Crystal record: MoNi4 (R-3m)

This crystal was derived from MoPd4 (R-3m) by replacing Pd by Ni.

Method
Our DFT code relaxed the cell in r2SCAN, with our DFT code's soft PAW datasets, plane waves to 500 eV, Gaussian smearing of 0.1 eV. That geometry also served for PBEsol+SOC (VASP). A copy was also relaxed with PBEsol (our DFT code) and the machine-learned potential MACE-MPA-0.

Computing times, on virtual CPUs of a shared AMD EPYC server
Method | k-points | One run
r2SCAN (our DFT code) | 14×14×14 | 1.8 min on 2 CPUs
PBEsol (our DFT code) | 14×14×14 | 1.7 min on 1 CPU
PBEsol+SOC (VASP) | 14×14×14 | not given
r2SCAN (our DFT code, second run) | 14×14×14 | 91 s on 4 CPUs
HSE06 (our DFT code) | 11×11×11 | 52 s on 16 CPUs
MACE-MPA-0 | n/a | under 1 s on 1 CPU
One run is the wall time to compute the 5-atom cell from scratch, at fixed geometry with those k-points, plus any analysis of its bands, orbitals and charges, which differs between methods.

r2SCAN tends to overstate a metal's moments. The density of states is a broadened average over interpolated bands, and can be 20% or more from the value at the Fermi level itself. The spins were started parallel, and another order may lie lower. A review of the runs doubts the density of states, formation energy and volume per atom from HSE06 (our DFT code), as the cell may not be fully relaxed.

Structure
The crystal is trigonal, R-3m (No. 166, hexagonal axes), with a = 2.566 Å, c = 30.886 Å. Its sites are Mo 3a (0, 0, 0); Ni 6c (0, 0, 0.1982), 6c (0, 0, 0.4043).

Properties
Property | r2SCAN | PBEsol | PBEsol+SOC | MACE-MPA-0
Formation energy (eV/atom) | 0.163 | 0.125 | n/a | 0.122
Spin moment per atom (μB) | 0.49 | 0.32 | 0.33 | n/a
Volume per atom (Å³) | 11.74 | 11.54 | n/a | 11.99
Bulk modulus (GPa) | n/a | 226 | n/a | 215
Density of states at E_F (states/eV per atom) | 1.25 | 1.60 | 1.62 | n/a
Shear modulus (GPa) | n/a | 74 | n/a | 76
Debye temperature from elasticity (K) | n/a | 412 | n/a | 422
Highest phonon at Γ (cm⁻¹) | 281 | 291 | n/a | 252

It has no band gap in r2SCAN, and the states at the Fermi level are mainly Ni d.

Experiment
A sample of this composition has been made, with a cell that fits I4/m (Harker, 1944).

Stability
At 0 K, r2SCAN finds no imaginary vibration at the zone centre. In r2SCAN it is unstable against its elements.